Relaxed structures: ZnS

In ZnS, every S atom was replaced by Se or Te. Each began in the structure of ZnS, and the atoms and the lattice relaxed within its symmetry.

ZnSe (P3m1), relaxed in PBE (GPAW):
{"group": "P3m1", "cell": {"a": 4.048, "c": 26.475}, "sites": [["Se", "1a", 0, 0, 0.3438], ["Se", "1a", 0, 0, 0.7184], ["Se", "1a", 0, 0, 0.969], ["Se", "1b", "1/3", "2/3", 0.094], ["Se", "1b", "1/3", "2/3", 0.4687], ["Se", "1b", "1/3", "2/3", 0.8437], ["Se", "1c", "2/3", "1/3", 0.2189], ["Se", "1c", "2/3", "1/3", 0.5936], ["Zn", "1a", 0, 0, 0.2501], ["Zn", "1a", 0, 0, 0.6248], ["Zn", "1a", 0, 0, 0.8752], ["Zn", "1b", "1/3", "2/3", 0.0003], ["Zn", "1b", "1/3", "2/3", 0.375], ["Zn", "1b", "1/3", "2/3", 0.7499], ["Zn", "1c", "2/3", "1/3", 0.1252], ["Zn", "1c", "2/3", "1/3", 0.4999]]}

ZnTe (P3m1), relaxed in PBE (GPAW):
{"group": "P3m1", "cell": {"a": 4.357, "c": 28.49}, "sites": [["Te", "1a", 0, 0, 0.3438], ["Te", "1a", 0, 0, 0.7183], ["Te", "1a", 0, 0, 0.9691], ["Te", "1b", "1/3", "2/3", 0.094], ["Te", "1b", "1/3", "2/3", 0.4686], ["Te", "1b", "1/3", "2/3", 0.8437], ["Te", "1c", "2/3", "1/3", 0.2189], ["Te", "1c", "2/3", "1/3", 0.5935], ["Zn", "1a", 0, 0, 0.2501], ["Zn", "1a", 0, 0, 0.6247], ["Zn", "1a", 0, 0, 0.8752], ["Zn", "1b", "1/3", "2/3", 0.0005], ["Zn", "1b", "1/3", "2/3", 0.375], ["Zn", "1b", "1/3", "2/3", 0.7497], ["Zn", "1c", "2/3", "1/3", 0.1253], ["Zn", "1c", "2/3", "1/3", 0.4999]]}

ZnSe (P3m1), held on the lattice of ZnS, relaxed in PBE (GPAW):
{"group": "P3m1", "cell": {"a": 3.846, "c": 25.145}, "sites": [["Se", "1a", 0, 0, 0.3438], ["Se", "1a", 0, 0, 0.7184], ["Se", "1a", 0, 0, 0.9691], ["Se", "1b", "1/3", "2/3", 0.094], ["Se", "1b", "1/3", "2/3", 0.4686], ["Se", "1b", "1/3", "2/3", 0.8437], ["Se", "1c", "2/3", "1/3", 0.2189], ["Se", "1c", "2/3", "1/3", 0.5935], ["Zn", "1a", 0, 0, 0.2501], ["Zn", "1a", 0, 0, 0.6247], ["Zn", "1a", 0, 0, 0.8753], ["Zn", "1b", "1/3", "2/3", 0.0004], ["Zn", "1b", "1/3", "2/3", 0.375], ["Zn", "1b", "1/3", "2/3", 0.7498], ["Zn", "1c", "2/3", "1/3", 0.1253], ["Zn", "1c", "2/3", "1/3", 0.4999]]}
